Relaxed structures from a DFT study of Mo on Nb's site in LiNbO3 (R3c)

They can include metastable forms and reference structures, such as a clean host or a free molecule. Learned potentials proposed many of the starting structures, and made any amorphous part.

A periodic cell (Li16MoNb15O48, charge +1), relaxed in r2SCAN:
80
Lattice="-5.1376 -8.8986 0 -10.2753 0 0 -5.1376 -2.9662 -9.2559" pbc="T T T"
Li -12.833 -7.396 -9.238
Li -7.727 -7.414 -9.238
Li -10.265 -2.983 -9.237
Nb -10.274 -5.932 -8.564
Nb -17.993 -10.392 -8.546
Nb -12.828 -10.389 -8.547
Nb -15.411 -5.915 -8.547
O -14.508 -10.571 -7.668
O -17.314 -8.852 -7.661
O -12.153 -8.853 -7.656
O -14.424 -7.281 -7.664
O -9.277 -7.287 -7.677
O -11.949 -6.126 -7.682
O -6.809 -6.103 -7.66
O -9.602 -4.391 -7.675
O -11.866 -2.849 -7.657
O -9.389 -10.611 -7.635
O -14.762 -4.37 -7.627
O -6.676 -2.829 -7.631
Li -10.255 -8.892 -6.958
Li -12.834 -4.482 -6.955
Li -7.718 -4.444 -6.961
Li -15.413 -8.901 -6.927
Nb -12.848 -7.42 -6.247
Nb -7.7 -7.414 -6.246
Nb -10.277 -2.957 -6.245
Mo -5.136 -2.965 -6.232
O -10.931 -10.414 -5.396
O -16.096 -10.323 -5.362
O -13.838 -8.776 -5.361
O -8.721 -8.772 -5.368
O -16.31 -7.595 -5.356
O -11.172 -7.62 -5.351
O -13.512 -5.858 -5.371
O -8.366 -5.857 -5.358
O -11.296 -4.313 -5.36
O -6.066 -4.259 -5.402
O -8.597 -3.16 -5.36
O -13.837 -3.121 -5.383
Li -7.7 -10.349 -4.604
Li -15.394 -5.95 -4.61
Li -10.275 -5.926 -4.644
Li -7.74 -1.49 -4.607
Nb -15.412 -8.898 -3.921
Nb -10.25 -8.848 -3.907
Nb -12.812 -4.493 -3.905
Nb -7.764 -4.454 -3.902
O -11.942 -9.094 -3.072
O -6.71 -5.801 -3.073
O -4.244 -4.63 -3.071
O -12.175 -2.911 -3.068
O -7.023 -2.915 -3.064
O -4.147 -1.36 -3.066
O -6.815 -9.076 -3.047
O -14.724 -7.361 -3.042
O -9.575 -7.348 -3.009
O -11.853 -5.833 -3.014
O -9.405 -4.618 -3.016
O -9.286 -1.367 -3.046
Li -12.852 -7.442 -2.295
Li -7.68 -7.414 -2.297
Li -5.136 -2.967 -2.323
Li -10.292 -2.944 -2.296
Nb -5.137 -5.924 -1.62
Nb -7.701 -1.486 -1.621
Nb -2.575 -1.484 -1.62
Nb -10.276 -5.932 -1.547
O -13.521 -8.841 -0.738
O -8.38 -8.844 -0.72
O -11.259 -7.308 -0.702
O -6.137 -7.287 -0.737
O -13.751 -6.119 -0.712
O -8.598 -6.093 -0.697
O -10.978 -4.395 -0.703
O -5.823 -4.39 -0.743
O -8.703 -2.832 -0.719
O -3.564 -2.847 -0.743
O -11.176 -1.665 -0.728
O -6.032 -1.661 -0.736
Li -15.408 -8.895 -0.004

A periodic cell (Li16MoNb15O48, charge -1, atomic moments summing to 1.9 μB), relaxed in r2SCAN:
80
Lattice="-5.1376 -8.8986 0 -10.2753 0 0 -5.1376 -2.9662 -9.2559" pbc="T T T"
Nb -17.966 -10.384 -8.579
Nb -12.842 -10.376 -8.554
Nb -15.415 -5.945 -8.563
Nb -10.271 -5.926 -8.543
O -14.524 -10.568 -7.67
O -17.289 -8.82 -7.67
O -12.154 -8.845 -7.662
O -14.422 -7.303 -7.669
O -9.304 -7.301 -7.666
O -11.958 -6.107 -7.672
O -6.838 -6.101 -7.674
O -9.575 -4.401 -7.659
O -11.834 -2.855 -7.688
O -9.316 -10.549 -7.63
O -14.806 -4.415 -7.601
O -6.699 -2.816 -7.644
Li -15.415 -8.914 -6.947
Li -10.257 -8.921 -6.935
Li -12.865 -4.438 -6.927
Li -7.681 -4.442 -6.934
Nb -7.688 -7.421 -6.26
Mo -5.121 -2.931 -6.317
Nb -12.848 -7.419 -6.234
Nb -10.289 -2.961 -6.239
O -16.11 -10.315 -5.362
O -13.837 -8.791 -5.355
O -8.693 -8.761 -5.352
O -11.177 -7.593 -5.353
O -13.536 -5.894 -5.352
O -8.394 -5.88 -5.361
O -11.277 -4.334 -5.365
O -13.755 -3.183 -5.35
O -10.947 -10.344 -5.335
O -16.3 -7.581 -5.349
O -6.15 -4.276 -5.251
O -8.63 -3.135 -5.34
Li -10.26 -5.93 -4.615
Li -5.127 -5.9 -4.619
Li -7.698 -1.512 -4.628
Li -2.586 -1.489 -4.649
Nb -10.287 -8.942 -3.962
Nb -7.626 -4.47 -3.987
Nb -15.412 -8.894 -3.92
Nb -12.867 -4.419 -3.945
O -11.971 -9.075 -3.038
O -6.82 -9.076 -3.046
O -14.721 -7.368 -3.031
O -9.609 -7.389 -3.038
O -11.868 -5.799 -3.049
O -6.714 -5.85 -3.014
O -9.38 -4.647 -3.048
O -4.247 -4.642 -3.023
O -12.154 -2.899 -3.04
O -7.066 -2.911 -2.992
O -9.308 -1.362 -3.026
O -4.144 -1.377 -3.043
Li -12.824 -7.405 -2.309
Li -7.724 -7.43 -2.323
Li -10.253 -2.996 -2.341
Li -5.15 -2.982 -2.327
Nb -10.248 -5.907 -1.67
Nb -5.154 -5.933 -1.608
Nb -7.689 -1.479 -1.626
Nb -2.571 -1.486 -1.612
O -13.534 -8.832 -0.722
O -8.392 -8.843 -0.726
O -11.262 -7.269 -0.743
O -6.117 -7.313 -0.714
O -13.751 -6.105 -0.713
O -8.595 -6.111 -0.718
O -10.959 -4.384 -0.726
O -5.831 -4.39 -0.727
O -8.707 -2.806 -0.684
O -3.562 -2.85 -0.729
O -6.026 -1.654 -0.719
O -11.181 -1.644 -0.712
Li -15.4 -8.895 -0.001
Li -10.281 -8.868 -0.002
Li -12.831 -4.462 -0.008
Li -7.708 -4.434 0

A periodic cell (Li16MoNb15O48, charge -3, atomic moments summing to 1.9 μB), relaxed in r2SCAN:
80
Lattice="-5.1376 -8.8986 0 -10.2753 0 0 -5.1376 -2.9662 -9.2559" pbc="T T T"
Nb -17.973 -10.42 -8.64
Nb -12.856 -10.357 -8.58
Nb -15.385 -5.978 -8.624
Nb -10.278 -5.924 -8.546
O -14.544 -10.556 -7.677
O -12.135 -8.835 -7.676
O -14.398 -7.34 -7.674
O -9.319 -7.305 -7.674
O -11.956 -6.089 -7.668
O -6.838 -6.098 -7.675
O -9.561 -4.405 -7.666
O -11.822 -2.879 -7.69
O -9.317 -10.59 -7.628
O -17.325 -8.847 -7.639
O -14.808 -4.46 -7.6
O -6.75 -2.789 -7.65
Li -15.433 -8.914 -6.972
Li -10.249 -8.948 -6.925
Li -12.892 -4.425 -6.942
Li -7.677 -4.441 -6.946
Mo -5.136 -2.977 -6.39
Nb -7.644 -7.408 -6.319
Nb -10.298 -2.953 -6.256
Nb -12.861 -7.429 -6.248
O -16.123 -10.32 -5.357
O -13.826 -8.811 -5.353
O -16.27 -7.583 -5.358
O -11.18 -7.572 -5.365
O -8.407 -5.873 -5.361
O -11.246 -4.346 -5.363
O -8.627 -3.121 -5.363
O -10.935 -10.3 -5.322
O -8.689 -8.718 -5.325
O -13.537 -5.914 -5.342
O -6.149 -4.259 -5.272
O -13.711 -3.189 -5.312
Li -7.746 -10.365 -4.661
Li -7.667 -1.525 -4.654
Li -10.27 -5.949 -4.616
Li -5.13 -5.885 -4.631
Nb -10.274 -8.974 -4.033
Nb -7.651 -4.499 -4.038
Nb -12.873 -4.365 -3.986
Nb -15.415 -8.89 -3.922
O -11.867 -5.797 -3.058
O -11.967 -9.059 -3.038
O -6.813 -9.053 -3.039
O -14.703 -7.377 -3.028
O -9.621 -7.376 -3.02
O -6.692 -5.856 -3.038
O -9.378 -4.609 -3.04
O -4.24 -4.645 -3.024
O -12.122 -2.89 -3.022
O -7.074 -2.925 -2.991
O -9.319 -1.365 -3.037
O -4.122 -1.379 -3.034
Li -12.808 -7.395 -2.345
Li -7.758 -7.405 -2.328
Li -10.247 -2.993 -2.319
Li -5.154 -2.976 -2.35
Nb -10.258 -5.923 -1.741
Nb -7.645 -1.476 -1.69
Nb -5.163 -5.925 -1.627
Nb -2.578 -1.49 -1.616
O -8.58 -6.106 -0.752
O -13.544 -8.835 -0.727
O -8.402 -8.85 -0.722
O -11.256 -7.252 -0.701
O -6.111 -7.314 -0.726
O -13.76 -6.098 -0.713
O -10.973 -4.387 -0.734
O -5.838 -4.388 -0.73
O -3.551 -2.863 -0.724
O -8.702 -2.777 -0.671
O -5.999 -1.661 -0.731
O -11.184 -1.623 -0.724
Li -10.291 -8.859 -0.005
Li -12.816 -4.471 -0.016
Li -7.728 -4.441 -0.032
Li -10.268 -0.012 0.001

A periodic cell (Li16MoNb15O48, charge -2, atomic moments summing to 2.8 μB), relaxed in r2SCAN:
80
Lattice="-5.1376 -8.8986 0 -10.2753 0 0 -5.1376 -2.9662 -9.2559" pbc="T T T"
Nb -17.962 -10.387 -8.591
Nb -12.866 -10.36 -8.569
Nb -15.399 -5.968 -8.582
Nb -10.276 -5.929 -8.536
O -14.552 -10.561 -7.677
O -17.295 -8.824 -7.664
O -12.151 -8.835 -7.673
O -14.41 -7.329 -7.666
O -9.307 -7.306 -7.659
O -11.957 -6.098 -7.667
O -6.828 -6.109 -7.674
O -9.57 -4.403 -7.659
O -11.839 -2.86 -7.679
O -9.319 -10.56 -7.642
O -14.77 -4.457 -7.626
O -6.762 -2.804 -7.649
Li -15.418 -8.913 -6.955
Li -10.271 -8.937 -6.919
Li -12.871 -4.427 -6.907
Li -7.68 -4.448 -6.939
Mo -5.137 -2.968 -6.375
Nb -7.682 -7.418 -6.259
Nb -12.854 -7.421 -6.232
Nb -10.28 -2.957 -6.235
O -16.113 -10.317 -5.353
O -11.176 -7.575 -5.355
O -8.398 -5.882 -5.363
O -11.249 -4.34 -5.362
O -10.939 -10.282 -5.302
O -13.834 -8.799 -5.347
O -8.679 -8.758 -5.343
O -16.293 -7.581 -5.345
O -13.54 -5.902 -5.343
O -6.163 -4.294 -5.266
O -13.699 -3.182 -5.299
O -8.62 -3.125 -5.342
Li -10.273 -5.936 -4.602
Li -5.124 -5.894 -4.618
Li -7.677 -1.509 -4.643
Li -2.595 -1.489 -4.639
Nb -10.312 -8.974 -3.984
Nb -7.627 -4.475 -3.987
Nb -12.879 -4.359 -3.968
Nb -15.413 -8.895 -3.911
O -9.608 -7.371 -3.053
O -11.858 -5.792 -3.056
O -9.372 -4.625 -3.051
O -11.98 -9.067 -3.012
O -6.815 -9.062 -3.034
O -14.715 -7.372 -3.025
O -6.71 -5.851 -3.012
O -4.247 -4.647 -3.018
O -12.129 -2.887 -3.007
O -7.052 -2.906 -3
O -9.312 -1.365 -3.019
O -4.136 -1.366 -3.018
Li -12.814 -7.38 -2.327
Li -7.752 -7.419 -2.32
Li -10.252 -3.002 -2.326
Li -5.142 -2.975 -2.332
Nb -10.272 -5.926 -1.717
Nb -5.152 -5.928 -1.608
Nb -7.683 -1.478 -1.634
Nb -2.57 -1.488 -1.602
O -13.539 -8.844 -0.713
O -8.4 -8.846 -0.723
O -11.267 -7.277 -0.741
O -6.119 -7.31 -0.715
O -13.754 -6.104 -0.708
O -8.606 -6.111 -0.742
O -10.957 -4.395 -0.736
O -5.833 -4.389 -0.721
O -3.56 -2.855 -0.717
O -8.7 -2.82 -0.7
O -6.026 -1.656 -0.712
O -11.176 -1.634 -0.705
Li -10.283 -8.861 -0.001
Li -12.817 -4.463 -0.013
Li -7.72 -4.457 -0.009
Li -10.274 -0.005 0

A periodic cell (Li16MoNb15O48, atomic moments summing to 0.9 μB), relaxed in r2SCAN:
80
Lattice="-5.1376 -8.8986 0 -10.2753 0 0 -5.1376 -2.9662 -9.2559" pbc="T T T"
Li -15.408 -11.859 -9.245
Li -17.975 -7.418 -9.248
Li -12.842 -7.394 -9.246
Li -15.407 -2.965 -9.245
Nb -17.985 -10.379 -8.56
Nb -15.418 -5.933 -8.553
Nb -12.825 -10.378 -8.537
Nb -10.266 -5.929 -8.549
O -14.511 -10.569 -7.669
O -17.305 -8.833 -7.663
O -12.152 -8.843 -7.655
O -14.419 -7.301 -7.671
O -9.294 -7.295 -7.666
O -11.954 -6.117 -7.681
O -6.834 -6.11 -7.684
O -9.594 -4.392 -7.66
O -11.867 -2.843 -7.664
O -9.383 -10.571 -7.645
O -14.782 -4.419 -7.595
O -6.67 -2.817 -7.634
Li -12.843 -4.479 -6.957
Li -15.419 -8.899 -6.938
Li -10.265 -8.905 -6.923
Li -7.677 -4.441 -6.929
Mo -5.092 -2.94 -6.269
Nb -12.852 -7.411 -6.239
Nb -7.696 -7.413 -6.246
Nb -10.287 -2.954 -6.235
O -16.109 -10.311 -5.363
O -13.838 -8.775 -5.355
O -8.699 -8.76 -5.352
O -16.301 -7.58 -5.354
O -13.528 -5.853 -5.372
O -8.379 -5.861 -5.362
O -11.304 -4.317 -5.361
O -13.827 -3.117 -5.374
O -10.952 -10.34 -5.33
O -11.18 -7.586 -5.35
O -6.161 -4.231 -5.345
O -8.635 -3.134 -5.334
Li -7.702 -10.343 -4.593
Li -10.251 -5.937 -4.629
Li -5.142 -5.896 -4.641
Li -7.697 -1.498 -4.616
Nb -10.296 -8.925 -3.954
Nb -15.405 -8.89 -3.919
Nb -12.826 -4.48 -3.907
Nb -7.683 -4.444 -3.943
O -6.706 -5.817 -3.053
O -4.252 -4.628 -3.063
O -12.171 -2.911 -3.061
O -11.97 -9.075 -3.035
O -6.815 -9.078 -3.046
O -14.722 -7.356 -3.037
O -9.613 -7.374 -3.033
O -11.874 -5.825 -3.02
O -9.387 -4.64 -3.046
O -7.048 -2.909 -3.005
O -9.297 -1.358 -3.031
O -4.139 -1.36 -3.048
Li -12.849 -7.433 -2.284
Li -7.709 -7.425 -2.326
Li -10.271 -2.975 -2.311
Li -5.14 -2.967 -2.327
Nb -10.243 -5.939 -1.613
Nb -5.145 -5.926 -1.613
Nb -7.699 -1.476 -1.611
Nb -2.574 -1.481 -1.611
O -13.537 -8.83 -0.719
O -8.38 -8.844 -0.715
O -11.267 -7.284 -0.71
O -6.127 -7.293 -0.725
O -13.747 -6.107 -0.722
O -8.583 -6.111 -0.711
O -10.953 -4.404 -0.726
O -5.825 -4.387 -0.737
O -8.709 -2.818 -0.699
O -3.565 -2.848 -0.735
O -11.174 -1.664 -0.726
O -6.031 -1.651 -0.721

A periodic cell (Li38MoNb37O114, charge +1), relaxed in r2SCAN:
190
Lattice="7.7065 10.3818 4.6279 12.8441 -1.4831 -4.6279 -5.1376 11.8649 -4.6279" pbc="T T T"
O 8.359 8.982 -7.638
O 6.168 10.516 -7.641
O 8.591 11.643 -7.642
Li 5.129 8.908 -6.965
Li 10.278 8.875 -6.962
Li 7.724 13.353 -6.963
Nb 10.278 5.929 -6.238
Nb 2.566 10.382 -6.238
Mo 7.708 10.383 -6.246
Nb 10.277 14.835 -6.237
O 12.157 3.024 -5.358
O 9.284 4.576 -5.356
O 6.824 5.757 -5.356
O 11.949 5.759 -5.352
O 4.484 7.492 -5.364
O 9.596 7.497 -5.379
O 1.581 9.019 -5.354
O 11.82 9.036 -5.364
O 6.79 9.088 -5.409
O -0.892 10.207 -5.356
O 4.262 10.192 -5.374
O 9.284 10.239 -5.404
O 7.043 11.823 -5.409
O 1.889 11.919 -5.357
O 12.154 11.931 -5.358
O 4.14 13.459 -5.358
O 9.261 13.46 -5.378
O 6.814 14.619 -5.362
O 11.945 14.652 -5.355
O 9.589 16.369 -5.354
O 11.853 17.915 -5.357
Li 10.274 2.966 -4.617
Li 2.574 7.413 -4.62
Li 7.73 7.398 -4.611
Li 12.845 7.422 -4.62
Li 0.001 11.866 -4.617
Li 5.106 11.855 -4.611
Li 10.28 11.898 -4.608
Li 7.702 16.312 -4.62
Li 12.846 16.314 -4.616
Nb 10.282 -0.002 -3.922
Nb 7.705 4.442 -3.917
Nb 12.836 4.448 -3.916
Nb 0.005 8.906 -3.917
Nb 5.089 8.899 -3.908
Nb 10.299 8.856 -3.908
Nb -2.573 13.342 -3.922
Nb 2.563 13.353 -3.917
Nb 7.731 13.39 -3.908
Nb 12.852 13.351 -3.917
Nb 10.281 17.791 -3.916
Nb 15.412 17.805 -3.922
O 6.135 7.549 -3.075
O 8.592 8.72 -3.078
O 5.827 10.444 -3.075
O 10.946 10.436 -3.075
O 8.702 11.979 -3.077
O 6.039 13.158 -3.076
O 8.61 -0.185 -3.042
O 5.817 1.538 -3.045
O 10.969 1.53 -3.037
O 3.56 3.088 -3.042
O 8.703 3.079 -3.042
O 13.835 3.088 -3.046
O 6.03 4.268 -3.043
O 11.164 4.262 -3.038
O 3.25 5.998 -3.046
O 8.392 5.987 -3.049
O 13.524 5.988 -3.039
O 0.994 7.54 -3.039
O 11.258 7.514 -3.03
O -1.674 8.718 -3.048
O 3.447 8.739 -3.031
O 13.731 8.712 -3.047
O 0.679 10.446 -3.037
O 16.097 10.437 -3.042
O -1.59 11.981 -3.037
O 3.558 11.986 -3.049
O 13.838 11.987 -3.043
O 0.883 13.169 -3.042
O 11.17 13.171 -3.049
O 16.309 13.165 -3.046
O -1.895 14.88 -3.041
O 3.251 14.889 -3.043
O 8.414 14.891 -3.03
O 13.533 14.896 -3.041
O 0.993 16.44 -3.045
O 6.139 16.434 -3.046
O 11.276 16.435 -3.038
O 16.404 16.447 -3.041
O 3.463 17.619 -3.043
O 8.603 17.615 -3.04
O 13.74 17.631 -3.038
O 10.959 19.336 -3.046
Li 7.704 1.477 -2.304
Li -0.002 5.932 -2.302
Li 5.138 5.938 -2.311
Li 10.269 5.915 -2.288
Li 15.415 5.929 -2.302
Li 2.558 10.396 -2.288
Li 7.708 10.381 -2.324
Li 12.84 10.378 -2.311
Li -0.003 14.836 -2.304
Li 5.143 14.828 -2.311
Li 10.294 14.834 -2.289
Li 15.42 14.831 -2.304
Li 7.709 19.282 -2.302
Nb -0.005 2.967 -1.609
Nb 5.133 2.965 -1.605
Nb 10.265 2.958 -1.606
Nb 2.555 7.402 -1.591
Nb 7.706 7.419 -1.615
Nb 12.863 7.41 -1.591
Nb 17.984 7.411 -1.609
Nb -0.002 11.878 -1.606
Nb 5.142 11.864 -1.615
Nb 10.273 11.862 -1.614
Nb 15.417 11.862 -1.604
Nb 2.57 16.319 -1.604
Nb 7.702 16.333 -1.592
Nb 12.856 16.31 -1.606
Nb 5.141 20.768 -1.61
O 1.881 0.059 -0.73
O 4.138 1.604 -0.721
O 1.664 2.781 -0.718
O 6.811 2.786 -0.729
O 4.452 4.506 -0.73
O 9.597 4.499 -0.724
O 1.571 6.044 -0.724
O 6.708 6.059 -0.742
O 11.854 6.052 -0.726
O 4.24 7.24 -0.732
O 9.378 7.235 -0.734
O 14.53 7.238 -0.723
O 1.883 8.955 -0.727
O 7.022 8.96 -0.744
O 12.161 8.952 -0.734
O 17.31 8.95 -0.72
O 4.144 10.507 -0.735
O 9.28 10.5 -0.743
O 14.422 10.501 -0.73
O 19.558 10.499 -0.729
O 1.665 11.687 -0.723
O 6.817 11.687 -0.742
O 11.948 11.68 -0.74
O 17.092 11.682 -0.72
O 4.462 13.407 -0.742
O 9.596 13.404 -0.736
O 14.733 13.406 -0.731
O 1.574 14.955 -0.731
O 6.717 14.955 -0.733
O 11.856 14.961 -0.724
O 4.245 16.139 -0.729
O 9.382 16.139 -0.725
O 1.889 17.861 -0.722
O 7.018 17.864 -0.725
O 4.144 19.415 -0.72
O 1.679 20.589 -0.727
Li 0.002 0.004 -0.002
Li 2.566 4.442 0.014
Li 7.705 4.453 0.008
Li 5.138 8.901 0.008
Li 10.274 8.898 0.008
Li 15.421 8.9 0.014
Li 2.573 13.349 0.009
Li 7.709 13.348 0.008
Li 12.843 13.345 0.009
Li 5.134 17.804 0.014
Nb 5.138 5.933 0.705
Nb 10.277 5.934 0.711
Nb 2.57 10.38 0.712
Nb 7.707 10.382 0.703
Nb 12.844 10.381 0.705
Nb 5.138 14.83 0.704
Nb 10.274 14.832 0.711
O 3.46 5.748 1.586
O 5.822 7.472 1.582
O 10.96 7.471 1.587
O 3.56 9.019 1.587
O 8.702 9.021 1.579
O 13.841 9.02 1.586
O 6.031 10.199 1.579
O 11.168 10.203 1.581
O 8.387 11.923 1.58
O 6.13 13.468 1.582
O 8.6 14.653 1.586
O 5.819 16.374 1.587
Li 7.709 7.419 2.323
Li 5.14 11.861 2.324
Li 10.271 11.865 2.323

A periodic cell (Li38MoNb37O114, charge -1, atomic moments summing to 1.9 μB), relaxed in r2SCAN:
190
Lattice="7.7065 10.3818 4.6279 12.8441 -1.4831 -4.6279 -5.1376 11.8649 -4.6279" pbc="T T T"
O 6.155 10.519 -7.655
O 8.344 8.938 -7.627
O 8.651 11.715 -7.642
Li 5.165 8.899 -6.929
Li 10.262 8.912 -6.926
Li 7.717 13.339 -6.929
Mo 7.718 10.419 -6.31
Nb 10.279 5.931 -6.243
Nb 2.574 10.38 -6.235
Nb 10.283 14.826 -6.244
O 12.166 3.023 -5.371
O 9.284 4.561 -5.37
O 6.812 5.755 -5.367
O 11.955 5.755 -5.37
O 4.449 7.462 -5.365
O 9.59 7.452 -5.355
O 1.57 9.014 -5.373
O 11.852 9.017 -5.37
O -0.891 10.202 -5.367
O 9.362 10.16 -5.363
O 1.881 11.926 -5.368
O 12.162 11.916 -5.371
O 4.153 13.468 -5.368
O 9.297 13.473 -5.361
O 6.814 14.652 -5.367
O 11.96 14.654 -5.364
O 9.597 16.374 -5.371
O 11.853 17.918 -5.366
O 6.684 9.042 -5.277
O 4.223 10.216 -5.343
O 7.029 11.906 -5.33
Li 10.262 11.848 -4.652
Li 10.284 2.966 -4.623
Li 2.578 7.423 -4.615
Li 7.709 7.442 -4.627
Li 12.841 7.419 -4.623
Li 5.147 11.847 -4.621
Li 0.003 11.861 -4.623
Li 7.712 16.303 -4.623
Li 12.841 16.312 -4.62
Nb 5.227 8.892 -3.97
Nb 7.685 13.302 -3.956
Nb 10.28 -0.005 -3.923
Nb 7.713 4.455 -3.931
Nb 12.869 4.453 -3.942
Nb 0 8.887 -3.931
Nb 10.25 8.924 -3.945
Nb 2.577 13.343 -3.929
Nb 12.841 13.341 -3.93
Nb -2.558 13.359 -3.927
Nb 10.271 17.8 -3.931
Nb 15.411 17.794 -3.919
O 5.829 1.539 -3.057
O 3.566 3.082 -3.055
O 8.702 3.083 -3.058
O 13.846 3.084 -3.056
O 6.035 4.271 -3.057
O 11.183 4.267 -3.06
O 13.535 5.993 -3.054
O 0.987 7.529 -3.055
O 11.27 7.544 -3.063
O -1.683 8.721 -3.054
O 3.474 8.692 -3.058
O 13.737 8.725 -3.051
O 0.69 10.429 -3.055
O 10.964 10.444 -3.054
O -1.564 11.982 -3.06
O 8.703 11.975 -3.05
O 13.838 11.981 -3.051
O 0.898 13.17 -3.056
O 11.167 13.168 -3.053
O -1.86 14.908 -3.059
O 3.255 14.888 -3.053
O 8.37 14.874 -3.059
O 13.53 14.882 -3.054
O 6.124 16.431 -3.052
O 11.26 16.431 -3.056
O 16.406 16.425 -3.054
O 8.597 17.617 -3.056
O 13.721 17.613 -3.055
O 8.597 -0.183 -3.05
O 10.965 1.536 -3.049
O 3.262 5.973 -3.049
O 8.402 5.983 -3.045
O 6.137 7.505 -3.022
O 8.603 8.713 -3.026
O 5.803 10.439 -3.011
O 16.1 10.439 -3.046
O 3.555 11.986 -3.041
O 6.019 13.171 -3.037
O 16.305 13.167 -3.047
O 0.995 16.429 -3.047
O 3.463 17.618 -3.045
O 10.966 19.337 -3.049
Li 7.711 1.481 -2.31
Li 0.009 5.93 -2.311
Li 5.143 5.925 -2.299
Li 10.288 5.937 -2.319
Li 15.413 5.936 -2.308
Li 2.587 10.359 -2.325
Li 7.702 10.375 -2.324
Li 12.843 10.382 -2.309
Li 0.008 14.828 -2.307
Li 5.136 14.826 -2.305
Li 10.26 14.826 -2.323
Li 15.413 14.826 -2.309
Li 7.707 19.274 -2.309
Nb 0.006 2.966 -1.614
Nb 5.147 2.967 -1.616
Nb 10.281 2.97 -1.62
Nb 7.701 7.411 -1.61
Nb 12.826 7.417 -1.628
Nb 17.985 7.412 -1.612
Nb 2.604 7.453 -1.643
Nb 0.003 11.856 -1.622
Nb 5.143 11.864 -1.614
Nb 10.273 11.862 -1.618
Nb 15.417 11.863 -1.612
Nb 2.568 16.311 -1.611
Nb 7.713 16.291 -1.628
Nb 12.84 16.311 -1.617
Nb 5.14 20.766 -1.61
O 1.585 6.073 -0.752
O 1.886 0.058 -0.731
O 4.162 1.6 -0.748
O 1.685 2.79 -0.736
O 6.824 2.791 -0.741
O 4.461 4.508 -0.739
O 9.592 4.507 -0.741
O 6.724 6.04 -0.722
O 11.852 6.048 -0.739
O 4.257 7.236 -0.726
O 9.386 7.23 -0.732
O 14.511 7.238 -0.741
O 1.887 8.963 -0.734
O 7.025 8.952 -0.728
O 12.156 8.959 -0.738
O 17.306 8.955 -0.729
O 4.145 10.508 -0.724
O 9.286 10.499 -0.734
O 14.421 10.499 -0.739
O 19.567 10.5 -0.734
O 1.679 11.685 -0.738
O 6.816 11.69 -0.724
O 11.952 11.687 -0.739
O 17.094 11.685 -0.731
O 4.451 13.409 -0.731
O 9.59 13.402 -0.741
O 14.729 13.404 -0.74
O 1.579 14.943 -0.737
O 6.713 14.944 -0.733
O 11.85 14.94 -0.745
O 4.246 16.136 -0.734
O 9.387 16.135 -0.739
O 1.878 17.849 -0.736
O 7.027 17.843 -0.744
O 4.142 19.408 -0.723
O 1.679 20.589 -0.729
Li 0.009 0.005 -0.002
Li 7.713 4.445 0.011
Li 2.575 4.465 -0.004
Li 5.14 8.902 0.007
Li 10.275 8.894 0.005
Li 15.412 8.895 0.006
Li 2.572 13.345 0.006
Li 7.71 13.347 0.006
Li 12.847 13.345 0.002
Li 5.143 17.794 0.003
Nb 5.142 5.932 0.703
Nb 10.276 5.931 0.699
Nb 2.569 10.382 0.699
Nb 7.71 10.379 0.7
Nb 12.843 10.38 0.699
Nb 5.138 14.822 0.699
Nb 10.281 14.83 0.697
O 3.467 5.763 1.578
O 5.83 7.474 1.584
O 10.959 7.472 1.581
O 3.565 9.021 1.582
O 8.7 9.015 1.582
O 13.831 9.015 1.572
O 6.034 10.204 1.582
O 11.165 10.203 1.577
O 8.399 11.918 1.58
O 6.134 13.462 1.581
O 8.601 14.646 1.572
O 5.826 16.365 1.574
Li 7.71 7.413 2.327
Li 5.141 11.864 2.325
Li 10.283 11.865 2.322
